Relaxed structures: Mo9PtNiCu

In Mo9PtNiCu, one Mo atom in 36 (next to 8 Mo and 4 Ni) was replaced by Nb or W. All runs used one cell of 48 atoms, in which the atoms and the lattice relaxed.

Mo9PtNiCu (P4mm), relaxed in r2SCAN:
{"group": "P4mm", "cell": {"a": 3.9, "c": 11.627}, "sites": [["Cu", "1a", 0, 0, 0.3303], ["Mo", "1b", 0.5, 0.5, 0.003], ["Mo", "1b", 0.5, 0.5, 0.3295], ["Mo", "1b", 0.5, 0.5, 0.6676], ["Mo", "2c", 0, 0.5, 0.1649], ["Mo", "2c", 0, 0.5, 0.4948], ["Mo", "2c", 0, 0.5, 0.8405], ["Ni", "1a", 0, 0, 0.0016], ["Pt", "1a", 0, 0, 0.6677]]}

Nb substituting for Mo (next to 8 Mo and 4 Ni) in Mo9PtNiCu (P4mm), 1 in 36, relaxed in r2SCAN:
{"group": "I4mm", "cell": {"a": 7.801, "c": 23.329}, "sites": [["Cu", "8c", 0.2491, 0.2491, 0.5845], ["Mo", "2a", 0, 0, 0.0853], ["Mo", "2a", 0, 0, 0.4147], ["Mo", "2a", 0, 0, 0.585], ["Mo", "2a", 0, 0, 0.748], ["Mo", "2a", 0, 0, 0.9179], ["Mo", "4b", 0, 0.5, 0.0851], ["Mo", "4b", 0, 0.5, 0.2485], ["Mo", "4b", 0, 0.5, 0.4159], ["Mo", "8d", 0, 0.2471, 0.8298], ["Mo", "8d", 0, 0.249, 0.5023], ["Mo", "8d", 0, 0.2494, 0.6675], ["Mo", "8d", 0, 0.2506, 0.0029], ["Mo", "8d", 0, 0.2527, 0.1661], ["Mo", "8d", 0, 0.2554, 0.3313], ["Nb", "2a", 0, 0, 0.2494], ["Ni", "8c", 0.2491, 0.2491, 0.7492], ["Pt", "8c", 0.2492, 0.2492, 0.9165]]}

Nb substituting for Mo (next to 8 Mo and 4 Ni) in Mo9PtNiCu (P4mm), 1 in 36, relaxed in PBEsol:
{"group": "I4mm", "cell": {"a": 7.752, "c": 23.203}, "sites": [["Cu", "8c", 0.2492, 0.2492, 0.5844], ["Mo", "2a", 0, 0, 0.0851], ["Mo", "2a", 0, 0, 0.4146], ["Mo", "2a", 0, 0, 0.585], ["Mo", "2a", 0, 0, 0.7479], ["Mo", "2a", 0, 0, 0.918], ["Mo", "4b", 0, 0.5, 0.0851], ["Mo", "4b", 0, 0.5, 0.2485], ["Mo", "4b", 0, 0.5, 0.4161], ["Mo", "8d", 0, 0.247, 0.8299], ["Mo", "8d", 0, 0.2489, 0.5023], ["Mo", "8d", 0, 0.2495, 0.6675], ["Mo", "8d", 0, 0.2507, 0.0028], ["Mo", "8d", 0, 0.2524, 0.1662], ["Mo", "8d", 0, 0.2553, 0.3312], ["Nb", "2a", 0, 0, 0.2494], ["Ni", "8c", 0.2488, 0.2488, 0.7492], ["Pt", "8c", 0.2493, 0.2493, 0.9166]]}

W substituting for Mo (next to 8 Mo and 4 Ni) in Mo9PtNiCu (P4mm), 1 in 36, relaxed in r2SCAN:
{"group": "I4mm", "cell": {"a": 7.798, "c": 23.28}, "sites": [["Cu", "8c", 0.2498, 0.2498, 0.5848], ["Mo", "2a", 0, 0, 0.085], ["Mo", "2a", 0, 0, 0.4163], ["Mo", "2a", 0, 0, 0.5853], ["Mo", "2a", 0, 0, 0.7484], ["Mo", "2a", 0, 0, 0.9164], ["Mo", "4b", 0, 0.5, 0.0852], ["Mo", "4b", 0, 0.5, 0.2485], ["Mo", "4b", 0, 0.5, 0.4162], ["Mo", "8d", 0, 0.2495, 0.8296], ["Mo", "8d", 0, 0.2498, 0.5026], ["Mo", "8d", 0, 0.2501, 0.6677], ["Mo", "8d", 0, 0.2501, 0.1673], ["Mo", "8d", 0, 0.2502, 0.0026], ["Mo", "8d", 0, 0.2507, 0.3301], ["Ni", "8c", 0.249, 0.249, 0.2492], ["Pt", "8c", 0.2498, 0.2498, 0.9162], ["W", "2a", 0, 0, 0.2488]]}

W substituting for Mo (next to 8 Mo and 4 Ni) in Mo9PtNiCu (P4mm), 1 in 36, relaxed in PBEsol:
{"group": "I4mm", "cell": {"a": 7.75, "c": 23.15}, "sites": [["Cu", "8c", 0.2498, 0.2498, 0.5848], ["Mo", "2a", 0, 0, 0.0849], ["Mo", "2a", 0, 0, 0.4164], ["Mo", "2a", 0, 0, 0.5852], ["Mo", "2a", 0, 0, 0.7484], ["Mo", "2a", 0, 0, 0.9165], ["Mo", "4b", 0, 0.5, 0.0851], ["Mo", "4b", 0, 0.5, 0.2485], ["Mo", "4b", 0, 0.5, 0.4163], ["Mo", "8d", 0, 0.2495, 0.8297], ["Mo", "8d", 0, 0.2498, 0.5025], ["Mo", "8d", 0, 0.25, 0.6676], ["Mo", "8d", 0, 0.2501, 0.0026], ["Mo", "8d", 0, 0.2503, 0.1672], ["Mo", "8d", 0, 0.2507, 0.3302], ["Ni", "8c", 0.2492, 0.2492, 0.2491], ["Pt", "8c", 0.2498, 0.2498, 0.9163], ["W", "2a", 0, 0, 0.2487]]}
